Computed properties of Cu3CoPt2Ni2 (Pmmm)

This crystal was built from Fe3CoPt2Ni2 (Pmmm; itself made from Fe3Pt2Ni3 by substitution) by replacing Fe by Cu.

VASP relaxed the cell in PBEsol, with PBE PAW potentials (Co, Ni, Cu, Pt), a 500 eV cutoff, Gaussian smearing of 0.1 eV. That geometry also served for r2SCAN (VASP). A copy was also relaxed with the machine-learned potential PET-OMat-S.

Computing times, on virtual CPUs of a shared Intel Xeon server
Method | k-points | One run
PBEsol (VASP) | 11×11×6 | 3.7 min on 8 CPUs
r2SCAN (VASP) | 11×11×6 | 8.8 min on 12 CPUs
PET-OMat-S | n/a | under 1 s on 1 CPU
One run is the wall time to compute the 8-atom cell from scratch, at fixed geometry with those k-points, plus any analysis of its bands, orbitals and charges, which differs between methods.

The density of states is a broadened average over interpolated bands, and can be 20% or more from the value at the Fermi level itself. The spins were started parallel, and another order may lie lower.

The crystal is orthorhombic (Pmmm). Its primitive cell in JSON:
{"lattice_angstrom": [[0.0, 0.0, -3.6153], [-3.6621, 0.0, 0.0], [0.0, 7.2635, 0.0]], "species": ["Cu", "Cu", "Cu", "Co", "Ni", "Ni", "Pt", "Pt"], "fractional": [[0.5, 0.5, 0.2489], [0.5, 0.5, 0.7511], [0.0, 0.5, 0.5], [0.5, 0.0, 0.0], [0.0, 0.5, 0.0], [0.5, 0.0, 0.5], [0.0, 0.0, 0.2468], [0.0, 0.0, 0.7532]]}

At 0 K, PET-OMat-S finds no imaginary vibration in a supercell of 32 atoms.

Property | PBEsol | PET-OMat-S | r2SCAN
Formation energy (eV/atom) | −0.027 | −0.039 | n/a
Spin moment per atom (μB) | 0.39 | n/a | 0.50
Volume per atom (Å³) | 12.02 | 12.50 | n/a
Bulk modulus (GPa) | n/a | 180 | n/a
Density of states at E_F (states/eV per atom) | 1.17 | n/a | 0.81

It has no band gap in PBEsol, and the states at the Fermi level are mainly Ni d and Co d.